Ho8Gd4Co5Bi (Immm)

The starting structure is that of Ho12Co5Bi (Immm), with the Ho on one of its sites replaced by Gd.

VASP relaxed the atoms and the lattice in PBE+U, with PBE PAW potentials (Co, Gd, Ho_3, Bi), a 520 eV cutoff, Gaussian smearing of 0.1 eV, U = 6 eV on Gd f and 4×4×4 k-points along the computed cell's own vectors. The spins are collinear and spin–orbit coupling is left out, so no moment has an orbital part. An atom's moment is the part within a sphere round it, so the atoms' moments needn't add up to the cell's. In a test, a search of spin orders like the one below ended with antiparallel spins for three in four known antiferromagnets, and with parallel ones for seven in eight ferromagnets.

Computing times, on virtual CPUs of a shared Intel Xeon server
Method | k-points | Work | Runs | Total CPU time
PBE+U (VASP) | 4×4×4 | 1 cell of 18 atoms, relaxed | 9 | 62 h
A total includes any relaxation, mostly from another method's geometry, and further runs for band edges, spin states, other properties or references, whose cells and meshes can differ.

The 4f electrons of Ho are frozen in the core, as in Ho³⁺, so no computed moment includes theirs. By Hund's rules the free ion has 10 μB, from spin and orbit together, and a crystal's field can lower that. The PBE+U formation energy is against the pure elements, each relaxed by the same method, and has no fitted corrections. In a test on known compounds, such values lay typically 0.05 eV per atom from measured enthalpies, and over 0.18 in one case of ten. It doesn't show whether the crystal is stable against other compounds.

The crystal is orthorhombic (Immm). Its 18-atom cell in POSCAR format:
Ho8Gd4Co5Bi
1.0
-4.7242 4.7265 4.972
4.7242 -4.7265 4.972
4.7242 4.7265 -4.972
Co Gd Ho Bi
5 4 8 1
Direct
0.6232 0.5 0.1232
0.3768 0.5 0.8768
0.1102 0.1102 0
0.8898 0.8898 0
0 0.5 0.5
0.6899 0.8834 0.1935
0.3101 0.1166 0.8065
0.6899 0.4965 0.8065
0.3101 0.5035 0.1935
0.8163 0.2094 0.0257
0.1837 0.7906 0.9743
0.1837 0.2094 0.3931
0.8163 0.7906 0.6069
0.6029 0.2968 0.3062
0.3971 0.7032 0.6938
0.9906 0.2968 0.6938
0.0094 0.7032 0.3062
0.5 0 0.5

Spin moments in μB, without the 4f electrons of Ho, in the same order of atoms:
PBE+U: −0.31 −0.31 −0.33 −0.33 −0.33 6.98 6.98 6.98 6.98 0.07 0.07 0.07 0.07 0.08 0.08 0.08 0.08 −0.02

Net spin moment of the 18-atom cell, without the 4f electrons of Ho: PBE+U gives 28.58 μB
Formation energy: PBE+U gives −0.258 eV/atom
Volume: PBE+U gives 24.67 Å³ per atom

In PBE+U the state given has antiparallel spins that don't cancel, and no gap or one of under 0.1 eV. Its spins started with sizes of 2.5 μB on Co and 7 μB on Gd. The crystal was first relaxed from a start with the spin of Gd opposed to those of the 3d metals, and two other patterns of signs were then tried at that geometry. The first state is the one given. The nearest other had antiparallel spins that cancel, and lay 4 meV per atom of Gd above it. So small a difference leaves the true order open. The relaxation kept the symmetry of the atoms and their starting spins. Any distortions of under 0.02 Å were then averaged out.